Crystal record: Hf4NbFe5 (P4/mmm)

The starting structure is a calculated one from the Alexandria database (agm006054268).

How was it computed?
The geometry is from PBEsol (VASP, 450 eV cutoff) under symmetry constraints. Single-point runs followed with MGGAC (VASP) and all-electron LDA (VWN) (FLEUR).

Computing times, on virtual CPUs of a shared AMD EPYC server
Method | k-points | One run
PBEsol (VASP) | 11×11×2 | not given
LDA (VWN) (FLEUR) | 11×11×2 | 14 min on 8 CPUs
MGGAC (VASP) | 11×11×2 | not given
One run is the wall time to compute the 10-atom cell from scratch, at fixed geometry with those k-points, plus any analysis of its bands, orbitals and charges, which differs between methods.

MGGAC is a meta-GGA whose exchange comes from a model hole and depends on the kinetic energy density alone. The density of states is a broadened average over interpolated bands, and can be 20% or more from the value at the Fermi level itself. The spins were started parallel.

Where are the atoms?
The crystal is tetragonal (P4/mmm). Its primitive cell in POSCAR format:
Hf4NbFe5
1.0
3.0776 0 0
0 3.0776 0
0 0 15.3996
Fe Nb Hf
5 1 4
Direct
0.5 0.5 0.5
0.5 0.5 0.0948
0.5 0.5 0.9052
0.5 0.5 0.2984
0.5 0.5 0.7016
0 0 0
0 0 0.1978
0 0 0.8022
0 0 0.3991
0 0 0.6009

What does the calculation predict?
Formation energy (eV/atom): PBEsol gives −0.313
Spin moment per atom (μB): PBEsol gives 0.10, MGGAC gives 0.10, LDA (VWN) gives 0.08
Volume per atom (Å³): PBEsol gives 14.59
Density of states within 0.4 eV of E_F (states/eV per atom): PBEsol gives 0.67, MGGAC gives 0.41, LDA (VWN) gives 0.75

It has no band gap in PBEsol, and the states at the Fermi level are mainly Fe d. r2SCAN-L in the program VASP has no result, as it failed a test of convergence.